Relaxed structures: Hf2TiS4Se2

One point defect at a time was put into a sheet of Hf2TiS4Se2: Se-on-S antisite (next to 2 Hf and 1 Ti); S vacancy (next to 3 Hf). The perfect cell has 27 atoms. Its lattice was held, and the atoms relaxed.

A sheet of Hf2TiS4Se2, relaxed in r2SCAN (VASP):
27
Lattice="-5.4293 9.3922 0 -5.4293 -9.3922 0 0 0 16.1335" pbc="T T F"
Se -9.049 0.961 6.51
Se -5.429 0.961 6.51
Se -1.81 0.961 6.51
S -5.429 -5.196 6.62
S -7.239 4.197 6.62
S -3.62 4.197 6.62
S -7.239 -2.033 6.702
S -3.62 -2.033 6.702
S -5.429 7.359 6.702
Hf -9.049 -3.125 8.083
Hf -5.429 -3.125 8.083
Hf -1.81 -3.125 8.083
Ti -7.239 0 8.067
Ti -3.62 0 8.067
Ti 0 0 8.067
Hf -9.049 3.125 8.051
Hf -5.429 3.125 8.051
Hf -1.81 3.125 8.051
S -5.429 -7.359 9.432
S -7.239 2.033 9.432
S -3.62 2.033 9.432
S -7.239 -4.197 9.513
S -3.62 -4.197 9.513
S -5.429 5.196 9.513
Se -9.049 -0.961 9.624
Se -5.429 -0.961 9.624
Se -1.81 -0.961 9.624

A sheet of Hf2TiS4Se2, relaxed in PBEsol (GPAW):
27
Lattice="-5.357 9.2577 0 -5.357 -9.2577 0 0 0 16.1335" pbc="T T F"
Se -8.928 0.94 6.497
Se -5.357 0.94 6.497
Se -1.786 0.94 6.497
S -5.357 -5.125 6.599
S -7.143 4.133 6.599
S -3.571 4.133 6.599
S -7.143 -1.992 6.677
S -3.571 -1.992 6.677
S -5.357 7.266 6.677
Hf -8.928 -3.076 8.079
Hf -5.357 -3.076 8.079
Hf -1.786 -3.076 8.079
Ti -7.143 0 8.067
Ti -3.571 0 8.067
Ti 0 0 8.067
Hf -8.928 3.076 8.054
Hf -5.357 3.076 8.054
Hf -1.786 3.076 8.054
S -5.357 -7.266 9.456
S -7.143 -4.133 9.535
S -3.571 -4.133 9.535
S -7.143 1.992 9.456
S -3.571 1.992 9.456
S -5.357 5.125 9.535
Se -8.928 -0.94 9.636
Se -5.357 -0.94 9.636
Se -1.786 -0.94 9.636

A neutral Se-on-S antisite (next to 2 Hf and 1 Ti) in a sheet of Hf2TiS4Se2, 27-atom cell, relaxed in r2SCAN (VASP):
27
Lattice="-5.4293 9.3922 0 -5.4293 -9.3922 0 0 0 16.1335" pbc="T T F"
Se -9.062 0.966 6.521
Se -5.429 0.957 6.497
Se -1.797 0.966 6.521
S -5.429 -5.208 6.623
S -7.238 4.198 6.609
S -3.621 4.198 6.609
S -7.238 -2.032 6.687
S -3.62 -2.032 6.687
S -5.429 7.356 6.694
Hf -9.031 3.138 8.042
Hf -5.429 3.123 8.039
Hf -1.828 3.138 8.042
Hf -9.049 -3.122 8.073
Hf -5.429 -3.123 8.069
Hf -1.81 -3.122 8.073
Ti -7.236 -0.002 8.06
Ti -3.623 -0.002 8.06
Ti -5.429 9.376 8.066
S -7.228 2.03 9.423
S -3.63 2.03 9.423
S -7.241 -4.185 9.504
S -3.618 -4.185 9.504
S -5.429 5.194 9.5
Se -5.429 -7.358 9.624
Se -9.036 -0.973 9.62
Se -5.429 -0.964 9.617
Se -1.823 -0.973 9.62

A neutral Se-on-S antisite (next to 2 Hf and 1 Ti) in a sheet of Hf2TiS4Se2, 27-atom cell, relaxed in PBEsol (GPAW):
27
Lattice="-5.357 9.2577 0 -5.357 -9.2577 0 0 0 16.1335" pbc="T T F"
Se -8.942 0.946 6.504
Se -5.357 0.935 6.486
Se -1.772 0.946 6.504
S -5.357 -5.135 6.599
S -7.143 4.134 6.59
S -3.571 4.134 6.59
S -7.143 -1.989 6.664
S -3.571 -1.989 6.664
S -5.357 7.255 6.671
Ti -5.357 -9.253 8.049
Hf -8.907 3.092 8.044
Hf -5.357 3.068 8.041
Hf -1.807 3.092 8.044
Hf -8.933 -3.068 8.074
Hf -5.357 -3.079 8.063
Hf -1.781 -3.068 8.074
Ti -7.139 -0.011 8.066
Ti -3.575 -0.011 8.066
S -7.134 1.991 9.447
S -3.58 1.991 9.447
S -7.138 -4.125 9.526
S -3.576 -4.125 9.526
S -5.357 5.125 9.523
Se -5.357 -7.273 9.645
Se -8.912 -0.949 9.631
Se -5.357 -0.945 9.632
Se -1.802 -0.949 9.631

A neutral S vacancy (next to 3 Hf) in a sheet of Hf2TiS4Se2, 27-atom cell, spin-polarized, relaxed in r2SCAN (VASP):
26
Lattice="-5.4293 9.3922 0 -5.4293 -9.3922 0 0 0 16.1335" pbc="T T F"
Se -5.429 0.987 6.451
Se -9.086 1.059 6.486
Se -1.773 1.059 6.486
S -7.317 4.147 6.634
S -3.542 4.147 6.634
S -7.202 -2.078 6.673
S -3.656 -2.078 6.673
S -5.429 7.346 6.654
Hf -5.429 3.137 7.945
Ti -7.246 -0.001 8.004
Ti -3.613 -0.001 8.004
Ti -5.429 9.358 8.024
Hf -9.032 -3.108 8.06
Hf -1.826 -3.108 8.06
Hf -8.849 2.948 8.242
Hf -2.009 2.948 8.242
Hf -5.429 -2.793 8.264
S -5.429 -7.325 9.411
S -7.154 -4.233 9.395
S -3.705 -4.233 9.395
S -7.119 2.012 9.527
S -3.74 2.012 9.527
S -5.429 5.192 9.452
Se -9.057 -0.981 9.601
Se -1.802 -0.981 9.601
Se -5.429 -0.84 9.757

A neutral S vacancy (next to 3 Hf) in a sheet of Hf2TiS4Se2, 27-atom cell, spin-polarized, relaxed in PBEsol (GPAW) (doubtful):
26
Lattice="-5.357 9.2577 0 -5.357 -9.2577 0 0 0 16.1335" pbc="T T F"
Se -5.357 0.943 6.394
Se -8.957 1.026 6.481
Se -1.757 1.026 6.481
S -7.238 4.11 6.597
S -3.476 4.11 6.597
S -5.357 7.258 6.646
S -7.081 -2.045 6.673
S -3.633 -2.045 6.673
Hf -5.357 3.079 7.907
Ti -7.154 -0.005 7.952
Ti -3.56 -0.005 7.952
Hf -8.935 -3.054 8.075
Hf -1.779 -3.054 8.075
Ti -5.357 9.225 8.077
Hf -8.737 2.932 8.23
Hf -1.977 2.932 8.23
Hf -5.357 -2.814 8.299
S -5.357 -7.208 9.432
S -7.091 -4.167 9.475
S -3.623 -4.167 9.475
S -7.02 1.95 9.51
S -3.694 1.95 9.51
S -5.357 5.094 9.484
Se -8.914 -0.944 9.629
Se -1.8 -0.944 9.629
Se -5.357 -0.802 9.72
